CsKTl2O2 (P-1)

CsKTl2O2 was modelled from KTlO (C2/m) by replacing 50% of the K by Cs in an ordered pattern.

How was it computed?
We optimised the atoms and lattice with plane-wave r2SCAN in our DFT code, keeping the symmetry. We then ran the hybrid r2SCAN0 (VASP) on the result. For comparison we relaxed it with PBEsol (our DFT code).

Computing times, on virtual CPUs of a shared Intel Xeon (Granite Rapids) server
Method | k-points | One run
r2SCAN (our DFT code) | 4×4×4 | 2.3 min on 2 CPUs
PBEsol (our DFT code) | 4×4×4 | 1.9 min on 1 CPU
r2SCAN (our DFT code, second run) | 4×4×4 | 93 s on 1 CPU
r2SCAN0 (VASP) | 2×2×3 | not given
One run is the wall time to compute the 12-atom cell from scratch, at fixed geometry with those k-points, plus any analysis of its bands, orbitals and charges, which differs between methods.

The r2SCAN0 k-mesh misses a band edge, which was reached by a step of 0.31 eV along the r2SCAN bands. Spin-orbit coupling is left out of the properties listed below, though the crystal holds Tl.

What does the calculation predict?
Band gap (eV): r2SCAN gives 1.65, r2SCAN0 gives 2.98, PBEsol gives 1.26
Formation energy (eV/atom): r2SCAN gives −1.080, PBEsol gives −0.973
Volume per atom (Å³): r2SCAN gives 26.59, PBEsol gives 25.70
Mean static permittivity: r2SCAN gives 10.0, PBEsol gives 10.8

In r2SCAN the gap is indirect; the valence edge is mainly O p and Tl s. Local-orbital vdW-DF2 in the program SIESTA disagrees on the volume per atom, giving 29.50 Å³.

What is known of its stability?
At 0 K, r2SCAN finds no imaginary vibration at the zone centre. Its r2SCAN energy of mixing from KTlO and CsTlO in the C2/m structure is +14 meV/atom.

Where are the atoms?
data_CsKTl2O2
_symmetry_space_group_name_H-M 'P-1'
_symmetry_Int_Tables_number 2
_cell_length_a 7.194
_cell_length_b 7.407
_cell_length_c 7.42
_cell_angle_alpha 60.16
_cell_angle_beta 68.93
_cell_angle_gamma 75.91
loop_
_atom_site_label
_atom_site_fract_x
_atom_site_fract_y
_atom_site_fract_z
O1 0.4937 0.2621 0.214
O2 0.5034 0.776 0.2089
Cs1 0.7673 0.3931 0.3356
K1 0.2825 0.1044 0.6461
Tl1 0.2894 0.0966 0.1468
Tl2 0.2985 0.6068 0.1435